Crystal record: HfMo2Se2Te4 (P3m1)

HfMo2Se2Te4 was built from TiMo2Se2Te4 (P3m1) by replacing Ti by Hf.

Structure relaxed by r2SCAN+rVV10 in our DFT code. Relaxed separately: rVV10 (our DFT code).

Computing times, on virtual CPUs of a shared AMD EPYC server
Method | k-points | One run
r2SCAN+rVV10 (our DFT code) | 10×10×2 | 2.4 min on 1 CPU
r2SCAN+rVV10 (VASP) | 10×10×2 | not given
rVV10 (our DFT code) | 10×10×2 | 88 s on 1 CPU
SCAN (VASP) | 10×10×2 | not given
MS1 (VASP) | 10×10×2 | not given
HSE06 (VASP) | 10×10×2 | not given
One run is the wall time to compute the 9-atom cell from scratch, at fixed geometry with those k-points, plus any analysis of its bands, orbitals and charges, which differs between methods. HSE06 (VASP) takes its exact exchange from every second k-point along each axis.

The crystal is trigonal (P3m1). Its primitive cell in extended XYZ format, in Å:
9
Lattice="3.5839 0 0 -1.7919 3.1037 0 0 0 21.1891" pbc="T T T"
Hf 0 0 0.017
Se 0 2.069 1.697
Se 0 2.069 19.52
Mo 0 0 7.429
Mo 0 2.069 14.398
Te 0 0 12.626
Te 0 0 16.181
Te 0 2.069 5.647
Te 0 2.069 9.204

Hf has 6 Se at 2.67 Å.

Property | r2SCAN+rVV10 | rVV10
Formation energy (eV/atom) | −0.639 | −0.475
Volume per atom (Å³) | 26.19 | 26.86
Highest TO phonon at Γ (cm⁻¹) | n/a | 265

It has no band gap in r2SCAN+rVV10. It has none in HSE06 either.

At 0 K, rVV10 finds a vibration that is very soft or unstable.